Relaxed structures: ScRhTe

In ScRhTe, every Te atom was replaced by S or Se. Each began in the structure of ScRhTe, and the atoms and the lattice relaxed within its symmetry.

ScRhTe (F-43m), relaxed in SCAN+rVV10 (VASP):
{"group": "F-43m", "cell": {"a": 6.226}, "sites": [["Rh", "4c", 0.25, 0.25, 0.25], ["Sc", "4a", 0, 0, 0], ["Te", "4b", 0, 0, 0.5]]}

ScRhTe (F-43m), relaxed in MS2 (GPAW):
{"group": "F-43m", "cell": {"a": 6.248}, "sites": [["Rh", "4c", 0.25, 0.25, 0.25], ["Sc", "4a", 0, 0, 0], ["Te", "4b", 0, 0, 0.5]]}

ScRhTe (F-43m), relaxed in r2SCAN0 (VASP):
{"group": "F-43m", "cell": {"a": 6.241}, "sites": [["Rh", "4c", 0.25, 0.25, 0.25], ["Sc", "4a", 0, 0, 0], ["Te", "4b", 0, 0, 0.5]]}

ScRhTe (F-43m), relaxed in optB88-vdW (SIESTA):
{"group": "F-43m", "cell": {"a": 6.347}, "sites": [["Rh", "4c", 0.25, 0.25, 0.25], ["Sc", "4a", 0, 0, 0], ["Te", "4b", 0, 0, 0.5]]}

ScRhS (F-43m), relaxed in PBEsol (Quantum ESPRESSO):
{"group": "F-43m", "cell": {"a": 5.849}, "sites": [["Rh", "4c", 0.25, 0.25, 0.25], ["S", "4b", 0, 0, 0.5], ["Sc", "4a", 0, 0, 0]]}

ScRhS (F-43m), relaxed in LDA (GPAW):
{"group": "F-43m", "cell": {"a": 5.81}, "sites": [["Rh", "4c", 0.25, 0.25, 0.25], ["S", "4b", 0, 0, 0.5], ["Sc", "4a", 0, 0, 0]]}

ScRhS (F-43m), relaxed in SCAN+rVV10 (VASP):
{"group": "F-43m", "cell": {"a": 5.877}, "sites": [["Rh", "4c", 0.25, 0.25, 0.25], ["S", "4b", 0, 0, 0.5], ["Sc", "4a", 0, 0, 0]]}

ScRhS (F-43m), relaxed in MS2 (GPAW):
{"group": "F-43m", "cell": {"a": 5.917}, "sites": [["Rh", "4c", 0.25, 0.25, 0.25], ["S", "4b", 0, 0, 0.5], ["Sc", "4a", 0, 0, 0]]}

ScRhS (F-43m), relaxed in r2SCAN0 (VASP):
{"group": "F-43m", "cell": {"a": 5.868}, "sites": [["Rh", "4c", 0.25, 0.25, 0.25], ["S", "4b", 0, 0, 0.5], ["Sc", "4a", 0, 0, 0]]}

ScRhS (F-43m), relaxed in HSE06 (VASP):
{"group": "F-43m", "cell": {"a": 5.878}, "sites": [["Rh", "4c", 0.25, 0.25, 0.25], ["S", "4b", 0, 0, 0.5], ["Sc", "4a", 0, 0, 0]]}

ScRhS (F-43m), relaxed in optB88-vdW (SIESTA):
{"group": "F-43m", "cell": {"a": 5.953}, "sites": [["Rh", "4c", 0.25, 0.25, 0.25], ["S", "4b", 0, 0, 0.5], ["Sc", "4a", 0, 0, 0]]}

ScRhSe (F-43m), relaxed in PBEsol (Quantum ESPRESSO):
{"group": "F-43m", "cell": {"a": 6.004}, "sites": [["Rh", "4c", 0.25, 0.25, 0.25], ["Sc", "4a", 0, 0, 0], ["Se", "4b", 0, 0, 0.5]]}

ScRhSe (F-43m), relaxed in LDA (GPAW):
{"group": "F-43m", "cell": {"a": 5.963}, "sites": [["Rh", "4c", 0.25, 0.25, 0.25], ["Sc", "4a", 0, 0, 0], ["Se", "4b", 0, 0, 0.5]]}

ScRhSe (F-43m), relaxed in SCAN+rVV10 (VASP):
{"group": "F-43m", "cell": {"a": 6.03}, "sites": [["Rh", "4c", 0.25, 0.25, 0.25], ["Sc", "4a", 0, 0, 0], ["Se", "4b", 0, 0, 0.5]]}

ScRhSe (F-43m), relaxed in MS2 (GPAW):
{"group": "F-43m", "cell": {"a": 6.048}, "sites": [["Rh", "4c", 0.25, 0.25, 0.25], ["Sc", "4a", 0, 0, 0], ["Se", "4b", 0, 0, 0.5]]}

ScRhSe (F-43m), relaxed in r2SCAN0 (VASP):
{"group": "F-43m", "cell": {"a": 6.013}, "sites": [["Rh", "4c", 0.25, 0.25, 0.25], ["Sc", "4a", 0, 0, 0], ["Se", "4b", 0, 0, 0.5]]}

ScRhSe (F-43m), relaxed in optB88-vdW (SIESTA):
{"group": "F-43m", "cell": {"a": 6.127}, "sites": [["Rh", "4c", 0.25, 0.25, 0.25], ["Sc", "4a", 0, 0, 0], ["Se", "4b", 0, 0, 0.5]]}

ScRhSe (F-43m), held on the lattice of ScRhTe, relaxed in r2SCAN (VASP):
{"group": "F-43m", "cell": {"a": 6.282}, "sites": [["Rh", "4c", 0.25, 0.25, 0.25], ["Sc", "4a", 0, 0, 0], ["Se", "4b", 0, 0, 0.5]]}

ScRhSe (F-43m), held on the lattice of ScRhTe, relaxed in PBEsol (Quantum ESPRESSO):
{"group": "F-43m", "cell": {"a": 6.241}, "sites": [["Rh", "4c", 0.25, 0.25, 0.25], ["Sc", "4a", 0, 0, 0], ["Se", "4b", 0, 0, 0.5]]}

ScRhSe (F-43m), held on the lattice of ScRhTe, relaxed in LDA (GPAW):
{"group": "F-43m", "cell": {"a": 6.174}, "sites": [["Rh", "4c", 0.25, 0.25, 0.25], ["Sc", "4a", 0, 0, 0], ["Se", "4b", 0, 0, 0.5]]}

ScRhSe (F-43m), held on the lattice of ScRhTe, relaxed in SCAN+rVV10 (VASP):
{"group": "F-43m", "cell": {"a": 6.226}, "sites": [["Rh", "4c", 0.25, 0.25, 0.25], ["Sc", "4a", 0, 0, 0], ["Se", "4b", 0, 0, 0.5]]}

ScRhSe (F-43m), held on the lattice of ScRhTe, relaxed in MS2 (GPAW):
{"group": "F-43m", "cell": {"a": 6.248}, "sites": [["Rh", "4c", 0.25, 0.25, 0.25], ["Sc", "4a", 0, 0, 0], ["Se", "4b", 0, 0, 0.5]]}

ScRhSe (F-43m), held on the lattice of ScRhTe, relaxed in r2SCAN0 (VASP):
{"group": "F-43m", "cell": {"a": 6.241}, "sites": [["Rh", "4c", 0.25, 0.25, 0.25], ["Sc", "4a", 0, 0, 0], ["Se", "4b", 0, 0, 0.5]]}

ScRhSe (F-43m), held on the lattice of ScRhTe, relaxed in HSE06 (VASP):
{"group": "F-43m", "cell": {"a": 6.255}, "sites": [["Rh", "4c", 0.25, 0.25, 0.25], ["Sc", "4a", 0, 0, 0], ["Se", "4b", 0, 0, 0.5]]}

ScRhSe (F-43m), held on the lattice of ScRhTe, relaxed in optB88-vdW (SIESTA):
{"group": "F-43m", "cell": {"a": 6.347}, "sites": [["Rh", "4c", 0.25, 0.25, 0.25], ["Sc", "4a", 0, 0, 0], ["Se", "4b", 0, 0, 0.5]]}
